Relaxed structures: CdGa2O4

In CdGa2O4, every Ga atom was replaced by Al, Sc or In. Each began in the structure of CdGa2O4, and the atoms and the lattice relaxed within its symmetry.

CdGa2O4 (Fd-3m), relaxed in RPBE (Quantum ESPRESSO):
{"group": "Fd-3m", "origin": 2, "cell": {"a": 8.812}, "sites": [["Cd", "8a", 0.125, 0.125, 0.125], ["Ga", "16d", 0, 0, 0.5], ["O", "32e", 0.0181, 0.0181, 0.7319]]}

CdAl2O4 (Fd-3m), relaxed in RPBE (Quantum ESPRESSO):
{"group": "Fd-3m", "origin": 2, "cell": {"a": 8.533}, "sites": [["Al", "16d", 0, 0, 0.5], ["Cd", "8a", 0.125, 0.125, 0.125], ["O", "32e", 0.0204, 0.0204, 0.7296]]}

CdSc2O4 (Fd-3m), relaxed in RPBE (Quantum ESPRESSO):
{"group": "Fd-3m", "origin": 2, "cell": {"a": 9.148}, "sites": [["Cd", "8a", 0.125, 0.125, 0.125], ["O", "32e", 0.0162, 0.0162, 0.7338], ["Sc", "16d", 0, 0, 0.5]]}

CdIn2O4 (Fd-3m), relaxed in RPBE (Quantum ESPRESSO):
{"group": "Fd-3m", "origin": 2, "cell": {"a": 9.389}, "sites": [["Cd", "8a", 0.125, 0.125, 0.125], ["In", "16d", 0, 0, 0.5], ["O", "32e", 0.0135, 0.0135, 0.7365]]}

CdSc2O4 (Fd-3m), held on the lattice of CdGa2O4, relaxed in PBEsol (VASP):
{"group": "Fd-3m", "origin": 2, "cell": {"a": 8.637}, "sites": [["Cd", "8a", 0.125, 0.125, 0.125], ["O", "32e", 0.0143, 0.0143, 0.7357], ["Sc", "16d", 0, 0, 0.5]]}

CdSc2O4 (Fd-3m), held on the lattice of CdGa2O4, relaxed in RPBE (Quantum ESPRESSO):
{"group": "Fd-3m", "origin": 2, "cell": {"a": 8.812}, "sites": [["Cd", "8a", 0.125, 0.125, 0.125], ["O", "32e", 0.0148, 0.0148, 0.7352], ["Sc", "16d", 0, 0, 0.5]]}
